Relaxed structures: Cs2GeCl5I

Biaxial strain was applied to Cs2GeCl5I in the (110) plane. Positive strain is tensile. The atoms and the rest of the lattice relaxed, so that the only stress is the imposed one.

Cs2GeCl5I (I4mm), relaxed in PBEsol (our DFT code):
{"group": "I4mm", "cell": {"a": 7.587, "c": 9.969}, "sites": [["Cl", "2a", 0, 0, 0.019], ["Cl", "8c", 0.2169, 0.2169, 0.2492], ["Cs", "4b", 0, 0.5, 0.4996], ["Ge", "2a", 0, 0, 0.2487], ["I", "2a", 0, 0, 0.5208]]}

Cs2GeCl5I (I4mm), relaxed in BEEF-vdW (VASP):
{"group": "I4mm", "cell": {"a": 7.915, "c": 10.355}, "sites": [["Cl", "2a", 0, 0, 0.9759], ["Cl", "8c", 0.2121, 0.2121, 0.7502], ["Cs", "4b", 0, 0.5, 0.0018], ["Ge", "2a", 0, 0, 0.7513], ["I", "2a", 0, 0, 0.4841]]}

Cs2GeCl5I (I4mm), relaxed in r2SCAN+D3(BJ) (our DFT code):
{"group": "I4mm", "cell": {"a": 7.631, "c": 9.898}, "sites": [["Cl", "2a", 0, 0, 0.983], ["Cl", "8c", 0.2159, 0.2159, 0.7507], ["Cs", "4b", 0, 0.5, 0.001], ["Ge", "2a", 0, 0, 0.7514], ["I", "2a", 0, 0, 0.4766]]}

Cs2GeCl5I (I4mm), -0.75% biaxial strain in the (110) plane, relaxed in r2SCAN (our DFT code):
{"group": "Fmm2", "cell": {"a": 10.816, "b": 10.968, "c": 10.028}, "sites": [["Cl", "4a", 0, 0, 0.0199], ["Cl", "8c", 0, 0.2129, 0.2491], ["Cl", "8d", 0.2152, 0, 0.2494], ["Cs", "8b", 0.25, 0.25, 0.4994], ["Ge", "4a", 0, 0, 0.2484], ["I", "4a", 0, 0, 0.5204]]}

Cs2GeCl5I (I4mm), -0.75% biaxial strain in the (110) plane, relaxed in BEEF-vdW (VASP):
{"group": "Fmm2", "cell": {"a": 11.108, "b": 11.273, "c": 10.28}, "sites": [["Cl", "4a", 0, 0, 0.9774], ["Cl", "8c", 0, 0.211, 0.7503], ["Cl", "8d", 0.2134, 0, 0.75], ["Cs", "8b", 0.25, 0.25, 0.0019], ["Ge", "4a", 0, 0, 0.7512], ["I", "4a", 0, 0, 0.4824]]}

Cs2GeCl5I (I4mm), +0.75% biaxial strain in the (110) plane, relaxed in r2SCAN (our DFT code):
{"group": "Fmm2", "cell": {"a": 10.83, "b": 10.98, "c": 10.18}, "sites": [["Cl", "4a", 0, 0, 0.977], ["Cl", "8c", 0, 0.2127, 0.7509], ["Cl", "8d", 0.2149, 0, 0.7506], ["Cs", "8b", 0.25, 0.25, 0.0003], ["Ge", "4a", 0, 0, 0.7517], ["I", "4a", 0, 0, 0.4832]]}

Cs2GeCl5I (I4mm), +0.75% biaxial strain in the (110) plane, relaxed in BEEF-vdW (VASP):
{"group": "Fmm2", "cell": {"a": 11.114, "b": 11.276, "c": 10.435}, "sites": [["Cl", "4a", 0, 0, 0.9743], ["Cl", "8c", 0, 0.2109, 0.7503], ["Cl", "8d", 0.2133, 0, 0.75], ["Cs", "8b", 0.25, 0.25, 0.0017], ["Ge", "4a", 0, 0, 0.7513], ["I", "4a", 0, 0, 0.486]]}

Cs2GeCl5I (I4mm), +0.75% biaxial strain in the (110) plane, relaxed in PBEsol (CP2K):
{"group": "Fmm2", "cell": {"a": 10.712, "b": 10.859, "c": 10.035}, "sites": [["Cl", "4a", 0, 0, 0.0178], ["Cl", "8c", 0, 0.2167, 0.2491], ["Cl", "8d", 0.219, 0, 0.2493], ["Cs", "8b", 0.25, 0.25, 0.4992], ["Ge", "4a", 0, 0, 0.2481], ["I", "4a", 0, 0, 0.5233]]}

Cs2GeCl5I (I4mm), +1.5% biaxial strain in the (110) plane, relaxed in r2SCAN (our DFT code):
{"group": "Fmm2", "cell": {"a": 10.761, "b": 11.062, "c": 10.256}, "sites": [["Cl", "4a", 0, 0, 0.9755], ["Cl", "8c", 0, 0.2114, 0.751], ["Cl", "8d", 0.216, 0, 0.7506], ["Cs", "8b", 0.25, 0.25, 0.0002], ["Ge", "4a", 0, 0, 0.7518], ["I", "4a", 0, 0, 0.4849]]}

Cs2GeCl5I (I4mm), +1.5% biaxial strain in the (110) plane, relaxed in PBEsol (our DFT code):
{"group": "Fmm2", "cell": {"a": 10.597, "b": 10.891, "c": 10.118}, "sites": [["Cl", "4a", 0, 0, 0.9779], ["Cl", "8c", 0, 0.2142, 0.751], ["Cl", "8d", 0.219, 0, 0.7506], ["Cs", "8b", 0.25, 0.25, 0.0001], ["Ge", "4a", 0, 0, 0.7515], ["I", "4a", 0, 0, 0.4829]]}

Cs2GeCl5I (I4mm), +1.5% biaxial strain in the (110) plane, relaxed in BEEF-vdW (VASP):
{"group": "Fmm2", "cell": {"a": 11.034, "b": 11.36, "c": 10.513}, "sites": [["Cl", "4a", 0, 0, 0.0272], ["Cl", "8c", 0, 0.2097, 0.2496], ["Cl", "8d", 0.2145, 0, 0.2501], ["Cs", "8b", 0.25, 0.25, 0.4983], ["Ge", "4a", 0, 0, 0.2487], ["I", "4a", 0, 0, 0.5124]]}

Cs2GeCl5I (I4mm), +1.5% biaxial strain in the (110) plane, relaxed in r2SCAN+D3(BJ) (our DFT code):
{"group": "Fmm2", "cell": {"a": 10.653, "b": 10.953, "c": 10.047}, "sites": [["Cl", "4a", 0, 0, 0.9798], ["Cl", "8c", 0, 0.2134, 0.7509], ["Cl", "8d", 0.218, 0, 0.7504], ["Cs", "8b", 0.25, 0.25, 0.0008], ["Ge", "4a", 0, 0, 0.7514], ["I", "4a", 0, 0, 0.4802]]}

Cs2GeCl5I (I4mm), +1.5% biaxial strain in the (110) plane, other dimensions held, relaxed in r2SCAN (our DFT code):
{"group": "Fmm2", "cell": {"a": 10.898, "b": 11.062, "c": 10.256}, "sites": [["Cl", "4a", 0, 0, 0.9755], ["Cl", "8c", 0, 0.2112, 0.751], ["Cl", "8d", 0.2136, 0, 0.7507], ["Cs", "8b", 0.25, 0.25, 0.5], ["Ge", "4a", 0, 0, 0.7519], ["I", "4a", 0, 0, 0.4848]]}

Cs2GeCl5I (I4mm), +1.5% biaxial strain in the (110) plane, other dimensions held, relaxed in PBEsol (our DFT code):
{"group": "Fmm2", "cell": {"a": 10.73, "b": 10.891, "c": 10.118}, "sites": [["Cl", "4a", 0, 0, 0.9779], ["Cl", "8c", 0, 0.2141, 0.7509], ["Cl", "8d", 0.2166, 0, 0.7508], ["Cs", "8b", 0.25, 0.25, 0.4998], ["Ge", "4a", 0, 0, 0.7516], ["I", "4a", 0, 0, 0.4829]]}

Cs2GeCl5I (I4mm), +1.5% biaxial strain in the (110) plane, other dimensions held, relaxed in BEEF-vdW (VASP):
{"group": "Fmm2", "cell": {"a": 11.192, "b": 11.36, "c": 10.513}, "sites": [["Cl", "4a", 0, 0, 0.0272], ["Cl", "8c", 0, 0.2095, 0.2497], ["Cl", "8d", 0.2119, 0, 0.2499], ["Cs", "8b", 0.25, 0.25, 0.4984], ["Ge", "4a", 0, 0, 0.2486], ["I", "4a", 0, 0, 0.5125]]}
